Relaxed structures: Hf5CN4

Biaxial strain was applied to Hf5CN4 in the (0001) plane. Positive strain is tensile. Indices refer to the conventional cell of the ordered crystal (R-3m). On the cubic axes of the simpler crystal in which C and N aren't told apart, (0001) is of the type {111}. The atoms and the rest of the lattice relaxed, so that the only stress is the imposed one.

Hf5CN4 (R-3m), -1.2% biaxial strain in the (0001) plane, relaxed in PBEsol (Quantum ESPRESSO):
{"group": "R-3m", "cell": {"a": 3.162, "c": 39.468}, "sites": [["C", "3a", 0, 0, 0], ["Hf", "3b", 0, 0, 0.5], ["Hf", "6c", 0, 0, 0.1006], ["Hf", "6c", 0, 0, 0.3002], ["N", "6c", 0, 0, 0.1999], ["N", "6c", 0, 0, 0.4012]]}

Hf5CN4 (R-3m), -2.4% biaxial strain in the (0001) plane, relaxed in PBEsol (Quantum ESPRESSO):
{"group": "R-3m", "cell": {"a": 3.124, "c": 39.873}, "sites": [["C", "3a", 0, 0, 0], ["Hf", "3b", 0, 0, 0.5], ["Hf", "6c", 0, 0, 0.1005], ["Hf", "6c", 0, 0, 0.3003], ["N", "6c", 0, 0, 0.1999], ["N", "6c", 0, 0, 0.4011]]}

Hf5CN4 (R-3m), -3.6% biaxial strain in the (0001) plane, relaxed in PBEsol (Quantum ESPRESSO):
{"group": "R-3m", "cell": {"a": 3.086, "c": 40.276}, "sites": [["C", "3a", 0, 0, 0], ["Hf", "3b", 0, 0, 0.5], ["Hf", "6c", 0, 0, 0.1004], ["Hf", "6c", 0, 0, 0.3003], ["N", "6c", 0, 0, 0.1999], ["N", "6c", 0, 0, 0.4009]]}

Hf5CN4 (R-3m), -3.6% biaxial strain in the (0001) plane, other dimensions held, relaxed in PBEsol (Quantum ESPRESSO):
{"group": "R-3m", "cell": {"a": 3.086, "c": 39.075}, "sites": [["C", "3a", 0, 0, 0], ["Hf", "3b", 0, 0, 0.5], ["Hf", "6c", 0, 0, 0.1005], ["Hf", "6c", 0, 0, 0.3001], ["N", "6c", 0, 0, 0.1999], ["N", "6c", 0, 0, 0.401]]}
